Relaxed structures: HfCoSn

One point defect at a time was put into HfCoSn: Sn-on-Co antisite (9-fold site); Sn-on-Co antisite (10-fold site). The perfect cell has 36 atoms. Its lattice was held, and the atoms relaxed.

HfCoSn (P-62c), relaxed in r2SCAN:
{"group": "P-62c", "cell": {"a": 7.059, "c": 7.115}, "sites": [["Co", "2b", 0, 0, 0.25], ["Co", "4f", "1/3", "2/3", 0.0364], ["Hf", "6h", 0.0081, 0.6072, 0.75], ["Sn", "6g", 0, 0.2676, 0]]}

A neutral Sn-on-Co antisite (9-fold site) in HfCoSn (P-62c), 36-atom cell, relaxed in r2SCAN:
{"group": "P-6", "cell": {"a": 7.059, "c": 14.23}, "sites": [["Co", "1b", 0, 0, 0.5], ["Co", "2g", 0, 0, 0.2539], ["Co", "2h", "1/3", "2/3", 0.1489], ["Co", "2h", "1/3", "2/3", 0.3574], ["Co", "2i", "2/3", "1/3", 0.0997], ["Co", "2i", "2/3", "1/3", 0.3955], ["Hf", "3j", 0.016, 0.416, 0], ["Hf", "3k", 0.0112, 0.4015, 0.5], ["Hf", "6l", 0.3942, 0.011, 0.2584], ["Sn", "1a", 0, 0, 0], ["Sn", "6l", 0.0001, 0.7306, 0.3786], ["Sn", "6l", 0.2862, 0.2851, 0.1391]]}

A neutral Sn-on-Co antisite (9-fold site) in HfCoSn (P-62c), 36-atom cell, relaxed in PBEsol:
{"group": "P-6", "cell": {"a": 7.029, "c": 14.107}, "sites": [["Co", "1b", 0, 0, 0.5], ["Co", "2g", 0, 0, 0.2542], ["Co", "2h", "1/3", "2/3", 0.1492], ["Co", "2h", "1/3", "2/3", 0.3578], ["Co", "2i", "2/3", "1/3", 0.0996], ["Co", "2i", "2/3", "1/3", 0.3954], ["Hf", "3j", 0.0186, 0.4173, 0], ["Hf", "3k", 0.0117, 0.4021, 0.5], ["Hf", "6l", 0.3947, 0.0113, 0.2581], ["Sn", "1a", 0, 0, 0], ["Sn", "6l", 0, 0.7302, 0.3785], ["Sn", "6l", 0.2862, 0.2848, 0.139]]}

A neutral Sn-on-Co antisite (10-fold site) in HfCoSn (P-62c), 36-atom cell, relaxed in r2SCAN:
36
Lattice="7.0588 0 0 -3.5294 6.1131 0 0 0 14.2299" pbc="T T T"
Co 3.529 2.038 0.291
Co 0 0 1.709
Hf -1.364 2.448 1.67
Hf 2.091 3.707 1.67
Hf -0.727 6.07 1.67
Co 3.529 2.038 3.213
Sn 5.272 0.172 3.524
Sn 1.042 1.461 3.524
Sn 4.274 4.48 3.524
Sn 0 4.075 3.854
Co 0 0 5.389
Hf 2.816 0.27 5.509
Hf 5.417 2.303 5.509
Hf 2.355 3.54 5.509
Co 0 4.075 6.667
Sn 0.867 1.67 7.179
Sn -2.517 4.527 7.179
Sn 1.65 6.029 7.179
Co 3.529 2.038 7.399
Co 0 0 8.928
Hf -1.357 2.455 8.957
Hf 2.082 3.711 8.957
Hf -0.725 6.061 8.957
Co 3.529 2.038 10.384
Sn 0.943 1.636 10.682
Sn -2.584 4.478 10.682
Sn 1.641 6.112 10.682
Co 0 4.075 10.915
Co 0 0 12.42
Hf 2.804 0.075 12.424
Hf 5.592 2.391 12.424
Hf 2.192 3.647 12.424
Co 0 4.075 13.966
Sn 0.94 1.633 14.171
Sn -2.586 4.482 14.171
Sn 1.645 6.111 14.171

A neutral Sn-on-Co antisite (10-fold site) in HfCoSn (P-62c), 36-atom cell, relaxed in PBEsol:
36
Lattice="7.0287 0 0 -3.5143 6.087 0 0 0 14.1069" pbc="T T T"
Co 3.514 2.029 0.288
Co 0 0 1.688
Hf -1.352 2.442 1.661
Hf 2.076 3.695 1.661
Hf -0.724 6.037 1.661
Co 3.514 2.029 3.186
Sn 5.246 0.167 3.492
Sn 1.036 1.46 3.492
Sn 4.261 4.46 3.492
Sn 0 4.058 3.825
Co 0 0 5.346
Hf 2.805 0.27 5.454
Hf 5.392 2.294 5.454
Hf 2.346 3.522 5.454
Co 0 4.058 6.616
Sn 0.866 1.664 7.116
Sn -2.506 4.505 7.116
Sn 1.64 6.005 7.116
Co 3.514 2.029 7.338
Co 0 0 8.853
Hf -1.349 2.448 8.876
Hf 2.069 3.694 8.876
Hf -0.719 6.031 8.876
Co 3.514 2.029 10.301
Sn 0.94 1.632 10.589
Sn -2.571 4.456 10.589
Sn 1.63 6.085 10.589
Co 0 4.058 10.821
Co 0 0 12.312
Hf 2.794 0.077 12.318
Hf 5.565 2.381 12.318
Hf 2.184 3.628 12.318
Co 0 4.058 13.844
Sn 5.148 0 14.048
Sn 0.94 1.629 14.048
Sn -2.573 4.458 14.048
